Relaxed structures: Cl

Hydrostatic pressure was applied to Cl. The atoms and the lattice relaxed at each pressure.

Cl (Pbca), relaxed in HSE06+D3 (VASP):
{"group": "Pbca", "cell": {"a": 7.699, "b": 7.936, "c": 8.563}, "sites": [["Cl", "8c", 0.1414, 0.6854, 0.5745], ["Cl", "8c", 0.1442, 0.565, 0.7757]]}

Cl (Pbca), relaxed in r2SCAN+rVV10 (our DFT code) (doubtful: it relaxed to a cell whose proportions differ from the given one's by over 8%):
{"group": "Pbca", "cell": {"a": 7.058, "b": 7.147, "c": 8.398}, "sites": [["Cl", "8c", 0.1575, 0.6879, 0.5728], ["Cl", "8c", 0.1626, 0.5644, 0.788]]}

Cl (Pbca), relaxed in LDA (SIESTA) (doubtful: it relaxed to a cell whose proportions differ from the given one's by over 8%):
{"group": "Pbca", "cell": {"a": 6.438, "b": 6.744, "c": 7.815}, "sites": [["Cl", "8c", 0.1641, 0.7053, 0.5713], ["Cl", "8c", 0.1747, 0.5548, 0.8055]]}

Cl (Pbca), at 2 GPa, relaxed in HSE06+D3 (VASP):
{"group": "Pbca", "cell": {"a": 7.019, "b": 7.022, "c": 8.323}, "sites": [["Cl", "8c", 0.1399, 0.5602, 0.7774], ["Cl", "8c", 0.1436, 0.6889, 0.5674]]}

Cl (Pbca), at 2 GPa, relaxed in rVV10 (our DFT code) (doubtful: it relaxed to a cell whose proportions differ from the given one's by over 8%):
{"group": "Pbca", "cell": {"a": 6.765, "b": 8.056, "c": 6.902}, "sites": [["Cl", "8c", 0.0546, 0.2248, 0.3619], ["Cl", "8c", 0.203, 0.0508, 0.862]]}

Cl (Pbca), at 2 GPa, relaxed in r2SCAN+D3(BJ) (our DFT code):
{"group": "Pbca", "cell": {"a": 6.726, "b": 8.213, "c": 6.863}, "sites": [["Cl", "8c", 0.0586, 0.224, 0.3597], ["Cl", "8c", 0.1951, 0.0583, 0.8563]]}

Cl (Pbca), at 2 GPa, relaxed in r2SCAN+rVV10 (our DFT code):
{"group": "Pbca", "cell": {"a": 6.677, "b": 8.201, "c": 6.815}, "sites": [["Cl", "8c", 0.0579, 0.2236, 0.3599], ["Cl", "8c", 0.1955, 0.058, 0.856]]}

Cl (Pbca), at 2 GPa, relaxed in LDA (SIESTA):
{"group": "Pbca", "cell": {"a": 6.18, "b": 7.746, "c": 6.664}, "sites": [["Cl", "8c", 0.048, 0.2354, 0.3714], ["Cl", "8c", 0.2223, 0.0283, 0.8704]]}

Cl (Pbca), at 4 GPa, relaxed in HSE06+D3 (VASP):
{"group": "Pbca", "cell": {"a": 6.66, "b": 8.202, "c": 6.766}, "sites": [["Cl", "8c", 0.057, 0.2258, 0.3652], ["Cl", "8c", 0.1918, 0.0613, 0.8572]]}

Cl (Pbca), at 4 GPa, relaxed in rVV10 (our DFT code) (doubtful: it relaxed to a cell whose proportions differ from the given one's by over 8%):
{"group": "Pbca", "cell": {"a": 6.552, "b": 7.992, "c": 6.72}, "sites": [["Cl", "8c", 0.0516, 0.2258, 0.3651], ["Cl", "8c", 0.2046, 0.0481, 0.8629]]}

Cl (Pbca), at 4 GPa, relaxed in r2SCAN+D3(BJ) (our DFT code):
{"group": "Pbca", "cell": {"a": 6.484, "b": 8.105, "c": 6.686}, "sites": [["Cl", "8c", 0.0556, 0.2262, 0.3661], ["Cl", "8c", 0.1984, 0.0538, 0.8586]]}

Cl (Pbca), at 4 GPa, relaxed in r2SCAN+rVV10 (our DFT code):
{"group": "Pbca", "cell": {"a": 6.446, "b": 8.099, "c": 6.658}, "sites": [["Cl", "8c", 0.0548, 0.2265, 0.367], ["Cl", "8c", 0.1989, 0.0531, 0.8587]]}

Cl (Pbca), at 4 GPa, relaxed in LDA (SIESTA):
{"group": "Pbca", "cell": {"a": 6.052, "b": 7.727, "c": 6.543}, "sites": [["Cl", "8c", 0.0456, 0.2358, 0.373], ["Cl", "8c", 0.2227, 0.0275, 0.8705]]}

Cl (Pbca), at 6 GPa, relaxed in HSE06+D3 (VASP):
{"group": "Pbca", "cell": {"a": 6.45, "b": 8.111, "c": 6.589}, "sites": [["Cl", "8c", 0.0551, 0.2259, 0.3669], ["Cl", "8c", 0.1935, 0.0588, 0.8567]]}

Cl (Pbca), at 6 GPa, relaxed in rVV10 (our DFT code) (doubtful: it relaxed to a cell whose proportions differ from the given one's by over 8%):
{"group": "Pbca", "cell": {"a": 6.393, "b": 7.946, "c": 6.597}, "sites": [["Cl", "8c", 0.0496, 0.2269, 0.3682], ["Cl", "8c", 0.2062, 0.0458, 0.8636]]}

Cl (Pbca), at 6 GPa, relaxed in r2SCAN+D3(BJ) (our DFT code):
{"group": "Pbca", "cell": {"a": 6.327, "b": 8.028, "c": 6.554}, "sites": [["Cl", "8c", 0.0536, 0.2269, 0.3689], ["Cl", "8c", 0.2004, 0.0514, 0.8593]]}

Cl (Pbca), at 6 GPa, relaxed in r2SCAN+rVV10 (our DFT code):
{"group": "Pbca", "cell": {"a": 6.297, "b": 8.026, "c": 6.533}, "sites": [["Cl", "8c", 0.0529, 0.2271, 0.3698], ["Cl", "8c", 0.2007, 0.0508, 0.8594]]}

Cl (Pbca), at 6 GPa, relaxed in LDA (SIESTA):
{"group": "Pbca", "cell": {"a": 5.95, "b": 7.704, "c": 6.447}, "sites": [["Cl", "8c", 0.0437, 0.2361, 0.3744], ["Cl", "8c", 0.2235, 0.0267, 0.8705]]}

Cl (Pbca), at 8 GPa, relaxed in HSE06+D3 (VASP):
{"group": "Pbca", "cell": {"a": 6.301, "b": 8.042, "c": 6.456}, "sites": [["Cl", "8c", 0.0535, 0.2258, 0.368], ["Cl", "8c", 0.1947, 0.0572, 0.8565]]}

Cl (Pbca), at 8 GPa, relaxed in rVV10 (our DFT code) (doubtful: it relaxed to a cell whose proportions differ from the given one's by over 8%):
{"group": "Pbca", "cell": {"a": 6.267, "b": 7.905, "c": 6.501}, "sites": [["Cl", "8c", 0.0479, 0.2278, 0.3706], ["Cl", "8c", 0.2076, 0.0439, 0.864]]}

Cl (Pbca), at 8 GPa, relaxed in r2SCAN+D3(BJ) (our DFT code):
{"group": "Pbca", "cell": {"a": 6.205, "b": 7.965, "c": 6.453}, "sites": [["Cl", "8c", 0.0519, 0.2275, 0.3712], ["Cl", "8c", 0.2021, 0.0494, 0.8599]]}

Cl (Pbca), at 8 GPa, relaxed in r2SCAN+rVV10 (our DFT code):
{"group": "Pbca", "cell": {"a": 6.174, "b": 7.965, "c": 6.442}, "sites": [["Cl", "8c", 0.0512, 0.2281, 0.3728], ["Cl", "8c", 0.2025, 0.0485, 0.8601]]}

Cl (Pbca), at 8 GPa, relaxed in LDA (SIESTA):
{"group": "Pbca", "cell": {"a": 5.867, "b": 7.683, "c": 6.366}, "sites": [["Cl", "8c", 0.0422, 0.2363, 0.3755], ["Cl", "8c", 0.2242, 0.026, 0.8704]]}
